Trigonal Hf2TiSi3C6 from first principles

This crystal was derived from HfSiC2 (P3m1; itself made from SiC by substitution) by replacing 33.3% of the Hf by Ti in an ordered pattern.

Structure relaxed by PBE in the program VASP. Also run on that structure: the hybrid HSE06 (VASP). Relaxed separately: the machine-learned potential SevenNet-0.

Computing times, on virtual CPUs of a shared server
Method | k-points | One run
PBE (VASP) | 5×6×6 | not given
TPSS (Quantum ESPRESSO) | 5×6×6 | 6.2 min on 6 CPUs
HSE06 (VASP) | 3×3×3 | not given
SevenNet-0 | n/a | under 1 s on 1 CPU
One run is the wall time to compute the 12-atom cell from scratch, at fixed geometry with those k-points, plus any analysis of its bands, orbitals and charges, which differs between methods.

The formation energy's elemental references include diamond-cubic C.

The crystal is trigonal (P31m). Its primitive cell in fractional coordinates:
a, b, c = 5.305, 5.77, 5.77 Å; α, β, γ = 120°, 90°, 90°
C 0.8911 0.3333 0
C 0.9111 0.6667 0.6667
C 0.9111 0 0.3333
C 0.3545 0.016 0.6826
C 0.3545 0.3333 0.3174
C 0.3545 0.6507 0
Si 0.0023 0.0048 0.6715
Si 0.0023 0.3333 0.3285
Si 0.0023 0.6619 0
Ti 0.4897 0.3333 0
Hf 0.4883 0.6667 0.6667
Hf 0.4883 0 0.3333

At 0 K, PBE finds no imaginary vibration at the zone centre. Its PBE energy of mixing from HfSiC2 and TiSiC2 in the P3m1 structure is −5 meV/atom.

Property | PBE | HSE06 | SevenNet-0
Band gap (eV) | 1.10 | 1.76 | n/a
Formation energy (eV/atom) | −0.113 | n/a | −0.246
Volume per atom (Å³) | 12.75 | n/a | 12.44
Bulk modulus (GPa) | 168 | n/a | 193
Harmonic-mean hole mass (m_e) | 0.89 | n/a | n/a
Shear modulus (GPa) | 70 | n/a | 67

In PBE the gap is indirect; the valence edge is mainly C p and Hf d; the conduction edge is mainly Hf d and Ti d.